Relaxed structures: CaMg5Cu2

Films of CaMg5Cu2 with (010) faces were cut to different thicknesses. Each has the bulk's composition, and bare surfaces. Indices refer to the conventional cell of the ordered crystal (Immm). The in-plane lattice was held at the bulk's, and all atoms relaxed.

CaMg5Cu2 (Immm), relaxed in r2SCAN:
{"group": "Immm", "cell": {"a": 4.103, "b": 8.2, "c": 10.234}, "sites": [["Ca", "2a", 0, 0, 0], ["Cu", "4j", 0, 0.5, 0.2597], ["Mg", "2d", 0, 0.5, 0], ["Mg", "8l", 0, 0.1882, 0.3407]]}

CaMg5Cu2 (Immm), relaxed in PBEsol:
{"group": "Immm", "cell": {"a": 4.075, "b": 8.176, "c": 10.179}, "sites": [["Ca", "2a", 0, 0, 0], ["Cu", "4j", 0, 0.5, 0.2606], ["Mg", "2d", 0, 0.5, 0], ["Mg", "8l", 0, 0.1889, 0.3413]]}

CaMg5Cu2 (Immm), relaxed in r2SCAN+rVV10:
{"group": "Immm", "cell": {"a": 4.089, "b": 8.182, "c": 10.205}, "sites": [["Ca", "2a", 0, 0, 0], ["Cu", "4j", 0, 0.5, 0.26], ["Mg", "2d", 0, 0.5, 0], ["Mg", "8l", 0, 0.1884, 0.3409]]}

The (010) surface of CaMg5Cu2 (Immm), 4.1 Å film, relaxed in r2SCAN:
8
Lattice="10.2338 0 0 0 4.1034 0 0 0 16.0892" pbc="T T F"
Mg 1.914 2.052 6.576
Mg 8.32 2.052 6.576
Mg 0 0 8.045
Cu 2.711 0 8.045
Cu 7.523 0 8.045
Ca 5.117 2.052 8.045
Mg 1.914 2.052 9.513
Mg 8.32 2.052 9.513

The (010) surface of CaMg5Cu2 (Immm), 4.1 Å film, relaxed in PBEsol:
8
Lattice="10.1793 0 0 0 4.0755 0 0 0 16.0892" pbc="T T F"
Mg 1.915 2.038 6.557
Mg 8.265 2.038 6.557
Mg 0 0 8.045
Cu 2.705 0 8.045
Cu 7.474 0 8.045
Ca 5.09 2.038 8.045
Mg 1.915 2.038 9.532
Mg 8.265 2.038 9.532

The (010) surface of CaMg5Cu2 (Immm), 4.1 Å film, relaxed in r2SCAN+rVV10:
8
Lattice="10.2044 0 0 0 4.0888 0 0 0 16.0892" pbc="T T F"
Mg 1.907 2.044 6.568
Mg 8.297 2.044 6.568
Mg 0 0 8.045
Cu 2.7 0 8.045
Cu 7.504 0 8.045
Ca 5.102 2.044 8.045
Mg 1.907 2.044 9.521
Mg 8.297 2.044 9.521

The (010) surface of CaMg5Cu2 (Immm), 8.2 Å film, relaxed in r2SCAN:
16
Lattice="10.2338 0 0 0 4.1034 0 0 0 20.1772" pbc="T T F"
Mg 2.02 2.052 6.549
Mg 8.214 2.052 6.549
Mg 0 0 7.747
Cu 2.671 0 8.074
Cu 7.563 0 8.074
Ca 5.117 2.052 8.241
Mg 1.613 2.052 9.549
Mg 8.621 2.052 9.549
Mg 3.504 0 10.628
Mg 6.73 0 10.628
Ca 0 0 11.936
Cu 2.446 2.052 12.104
Cu 7.788 2.052 12.104
Mg 5.117 2.052 12.431
Mg 3.097 0 13.628
Mg 7.137 0 13.628

The (010) surface of CaMg5Cu2 (Immm), 8.2 Å film, relaxed in PBEsol:
16
Lattice="10.1793 0 0 0 4.0755 0 0 0 20.1772" pbc="T T F"
Mg 2.048 2.038 6.544
Mg 8.132 2.038 6.544
Mg 0 0 7.736
Cu 2.672 0 8.084
Cu 7.507 0 8.084
Ca 5.09 2.038 8.25
Mg 1.594 2.038 9.548
Mg 8.586 2.038 9.548
Mg 3.496 0 10.629
Mg 6.683 0 10.629
Ca 0 0 11.928
Cu 2.417 2.038 12.093
Cu 7.762 2.038 12.093
Mg 5.09 2.038 12.442
Mg 3.042 0 13.633
Mg 7.137 0 13.633

The (010) surface of CaMg5Cu2 (Immm), 8.2 Å film, relaxed in r2SCAN+rVV10:
16
Lattice="10.2044 0 0 0 4.0888 0 0 0 20.1772" pbc="T T F"
Mg 2.025 2.044 6.545
Mg 8.179 2.044 6.545
Mg 0 0 7.746
Cu 2.669 0 8.078
Cu 7.535 0 8.078
Ca 5.102 2.044 8.242
Mg 1.606 2.044 9.547
Mg 8.598 2.044 9.547
Mg 3.496 0 10.63
Mg 6.708 0 10.63
Ca 0 0 11.935
Cu 2.433 2.044 12.099
Cu 7.771 2.044 12.099
Mg 5.102 2.044 12.431
Mg 3.077 0 13.632
Mg 7.127 0 13.632

The (010) surface of CaMg5Cu2 (Immm), 12.3 Å film, relaxed in r2SCAN:
24
Lattice="10.2338 0 0 0 4.1034 0 0 0 24.2653" pbc="T T F"
Mg 2.037 2.052 6.524
Mg 8.197 2.052 6.524
Mg 0 0 7.748
Cu 2.666 0 8.043
Cu 7.568 0 8.043
Ca 5.117 2.052 8.239
Mg 1.586 2.052 9.557
Mg 8.648 2.052 9.557
Mg 3.46 0 10.601
Mg 6.774 0 10.601
Ca 0 0 12.133
Cu 2.427 2.052 12.133
Mg 5.117 2.052 12.133
Cu 7.806 2.052 12.133
Mg 3.46 0 13.664
Mg 6.774 0 13.664
Mg 1.586 2.052 14.708
Mg 8.648 2.052 14.708
Ca 5.117 2.052 16.026
Cu 2.666 0 16.223
Cu 7.568 0 16.223
Mg 0 0 16.517
Mg 2.037 2.052 17.741
Mg 8.197 2.052 17.741

The (010) surface of CaMg5Cu2 (Immm), 12.3 Å film, relaxed in PBEsol:
24
Lattice="10.1793 0 0 0 4.0755 0 0 0 24.2653" pbc="T T F"
Mg 2.066 2.038 6.518
Mg 8.113 2.038 6.518
Mg 0 0 7.727
Cu 2.667 0 8.058
Cu 7.512 0 8.058
Ca 5.09 2.038 8.257
Mg 1.564 2.038 9.564
Mg 8.615 2.038 9.564
Mg 3.441 0 10.605
Mg 6.738 0 10.605
Ca 0 0 12.133
Cu 2.402 2.038 12.133
Mg 5.09 2.038 12.133
Cu 7.778 2.038 12.133
Mg 3.441 0 13.661
Mg 6.738 0 13.661
Mg 1.564 2.038 14.701
Mg 8.615 2.038 14.701
Ca 5.09 2.038 16.008
Cu 2.667 0 16.208
Cu 7.512 0 16.208
Mg 0 0 16.538
Mg 2.066 2.038 17.747
Mg 8.113 2.038 17.747

The (010) surface of CaMg5Cu2 (Immm), 12.3 Å film, relaxed in r2SCAN+rVV10:
24
Lattice="10.2044 0 0 0 4.0888 0 0 0 24.2653" pbc="T T F"
Mg 2.042 2.044 6.52
Mg 8.162 2.044 6.52
Mg 0 0 7.746
Cu 2.662 0 8.05
Cu 7.542 0 8.05
Ca 5.102 2.044 8.245
Mg 1.579 2.044 9.558
Mg 8.625 2.044 9.558
Mg 3.45 0 10.604
Mg 6.755 0 10.604
Ca 0 0 12.133
Cu 2.415 2.044 12.133
Mg 5.102 2.044 12.133
Cu 7.79 2.044 12.133
Mg 3.45 0 13.662
Mg 6.755 0 13.662
Mg 1.579 2.044 14.707
Mg 8.625 2.044 14.707
Ca 5.102 2.044 16.02
Cu 2.662 0 16.215
Cu 7.542 0 16.215
Mg 0 0 16.519
Mg 2.042 2.044 17.746
Mg 8.162 2.044 17.746
